Tetragonal BaAg2F8 from first principles

The starting structure is a calculated one, made by putting other elements into a structure from the Materials Project or the Crystallography Open Database and relaxing it with the learned potential PET-OMat.

Structure relaxed by PBEsol in our DFT code. Also run on that structure: the hybrid HSE06 (our DFT code). Relaxed separately: the machine-learned potential SevenNet-l3i5 and MS0 (VASP).

Computing times, on virtual CPUs of a shared AMD EPYC server
Method | k-points | One run
PBEsol (our DFT code) | 7×7×7 | 58 s on 1 CPU
MS0 (VASP) | 7×7×7 | not given
r2SCAN (our DFT code) | 7×7×7 | 52 s on 1 CPU
N12-SX (VASP) | 4×4×4 | not given
HSE06 (our DFT code) | 3×3×3 | 74 s on 1 CPU
HSE06 (VASP) | 3×3×3 | not given
SevenNet-l3i5 | n/a | under 1 s on 1 CPU
One run is the wall time to compute the 11-atom cell from scratch, at fixed geometry with those k-points, plus any analysis of its bands, orbitals and charges, which differs between methods. Semilocal runs correct the energies, forces and stresses of HSE06 (our DFT code) and HSE06 (VASP) for a coarse k-mesh, and a single run's time leaves them out.

MS0 is the first meta-GGA “made simple”. MS0 typically makes a semiconductor's gap 0.6 eV too narrow. The HSE06 k-mesh is coarse, which can put its gap about 0.1 eV off.

Property | Method and value
Band gap (eV) | PBEsol gives 1.78, HSE06 gives 3.81, MS0 gives 2.48
Formation energy (eV/atom) | PBEsol gives −1.866, SevenNet-l3i5 gives −1.888, MS0 gives −1.940
Volume per atom (Å³) | PBEsol gives 17.71, SevenNet-l3i5 gives 18.99, MS0 gives 17.88
Harmonic-mean electron mass (m_e) | PBEsol gives 3.930, HSE06 gives 3.683
Harmonic-mean hole mass (m_e) | PBEsol gives 3.21
Long-wavelength refractive index | PBEsol gives 1.61
Highest TO phonon at Γ (cm⁻¹) | PBEsol gives 581, SevenNet-l3i5 gives 532

In PBEsol the gap is indirect; the valence edge is mainly F p and Ag d; the conduction edge is mainly F p and Ag d.

At 0 K, PBEsol finds it unstable against strain.

The crystal is tetragonal (I422). Its primitive cell in extended XYZ format, in Å:
11
Lattice="-2.8619 2.8619 5.9457 2.8619 -2.8619 5.9457 2.8619 2.8619 -5.9457" pbc="T T T"
F 0.947 1.867 -1.634
F 3.856 0.947 -1.634
F 1.915 0.995 4.312
F -0.995 1.915 4.312
F 0.947 3.856 1.634
F 0.995 1.915 7.579
F 1.915 -0.995 7.579
F 1.867 0.947 1.634
Ag 0 2.862 2.973
Ag 2.862 0 2.973
Ba 0 0 0

Ba has 8 F at 2.66 Å; Ag has 4 F at 1.92 Å.